Relaxed structures: WGeSi2O8

In WGeSi2O8, every W atom was replaced by Zr, Hf or Pb. Each began in the structure of WGeSi2O8, and the atoms and the lattice relaxed within its symmetry.

HfGeSi2O8 (Pm), relaxed in PBE (VASP):
{"group": "Pm", "cell": {"a": 4.426, "b": 2.891, "c": 8.994, "beta": 90.02}, "sites": [["Ge", "1b", 0.4991, 0.5, 0.7293], ["Hf", "1a", 0.0015, 0, 0.0077], ["O", "1a", 0.3034, 0, 0.3591], ["O", "1a", 0.3089, 0, 0.8273], ["O", "1a", 0.6821, 0, 0.1797], ["O", "1a", 0.7057, 0, 0.6337], ["O", "1b", 0.1767, 0.5, 0.5838], ["O", "1b", 0.2307, 0.5, 0.1206], ["O", "1b", 0.7857, 0.5, 0.8945], ["O", "1b", 0.806, 0.5, 0.403], ["Si", "1a", 0.9994, 0, 0.4929], ["Si", "1b", 0.5008, 0.5, 0.2686]]}

PbGeSi2O8 (Pm), held on the lattice of WGeSi2O8, relaxed in PBE (VASP):
{"group": "Pm", "cell": {"a": 4.472, "b": 2.749, "c": 9.045, "beta": 91.4}, "sites": [["Ge", "1b", 0.4957, 0.5, 0.2769], ["O", "1a", 0.2904, 0, 0.1874], ["O", "1a", 0.3109, 0, 0.6387], ["O", "1a", 0.6893, 0, 0.8097], ["O", "1a", 0.7087, 0, 0.3675], ["O", "1b", 0.1787, 0.5, 0.4194], ["O", "1b", 0.2549, 0.5, 0.8757], ["O", "1b", 0.7421, 0.5, 0.1047], ["O", "1b", 0.8136, 0.5, 0.5939], ["Pb", "1a", 0.0039, 0, 0.9931], ["Si", "1a", 0.0028, 0, 0.5073], ["Si", "1b", 0.5089, 0.5, 0.7256]]}
